Cubic MgPd2As from first principles

MgPd2As was modelled from MgPd2Sb (Fm-3m) by replacing Sb by As.

Structure relaxed by r2SCAN in the program VASP. Also run on that structure: the hybrid HSE06 (VASP). Relaxed separately: PBEsol (Quantum ESPRESSO).

Computing times, on virtual CPUs of a shared Intel Xeon server
Method | k-points | One run
r2SCAN (VASP) | 9×9×9 | not given
PBEsol (Quantum ESPRESSO) | 9×9×9 | 79 s on 1 CPU
r2SCAN-L (VASP) | 9×9×9 | not given
MS2 (VASP) | 9×9×9 | not given
HSE06 (VASP) | 8×8×8 | not given
RPA@r2SCAN (VASP) | n/a | not given
One run is the wall time to compute the 4-atom cell from scratch, at fixed geometry with those k-points, plus any analysis of its bands, orbitals and charges, which differs between methods. HSE06 (VASP) takes its exact exchange from every second k-point along each axis. The RPA's time for a cell covers about twenty starts of its program, on the primitive cell and several k-meshes, which count as one run.

A machine-learned potential finds that this structure, once disturbed, distorts and gains at least 19 meV per atom. HSE06 tends to make a metal's bands too wide and its moments too large, so a GGA is often nearer to measurement. The density of states is a broadened average over interpolated bands, and can be 20% or more from the value at the Fermi level itself.

Property | Method and value
Formation energy (eV/atom) | r2SCAN gives −0.493, PBEsol gives −0.510
Volume per atom (Å³) | r2SCAN gives 15.62, PBEsol gives 15.39
Bulk modulus (GPa) | PBEsol gives 129
Density of states at E_F (states/eV per atom) | r2SCAN gives 0.39, HSE06 gives 0.28, PBEsol gives 0.39
Shear modulus (GPa) | PBEsol gives 29
Debye temperature from elasticity (K) | PBEsol gives 250

It has no band gap in r2SCAN. It has none in HSE06 either.

At 0 K, PBEsol finds no imaginary vibration at the zone centre, though the machine-learned potential PET-OMAD-S finds it unstable, with imaginary vibration in a supercell of 32 atoms (down to 26i cm⁻¹). The RPA's numerical error is about 5 meV per atom in a crystal with a clear gap and 15 in one without, or at times three times that, so it doesn't resolve smaller differences. In RPA@r2SCAN (VASP), at the r2SCAN geometry, this crystal's formation energy from the elements is −0.524 eV/atom.

data_MgPd2As
_symmetry_space_group_name_H-M 'Fm-3m'
_symmetry_Int_Tables_number 225
_cell_length_a 6.298
_cell_length_b 6.298
_cell_length_c 6.298
_cell_angle_alpha 90
_cell_angle_beta 90
_cell_angle_gamma 90
loop_
_atom_site_label
_atom_site_fract_x
_atom_site_fract_y
_atom_site_fract_z
Mg1 0 0 0
Pd1 0.25 0.25 0.25
As1 0 0 0.5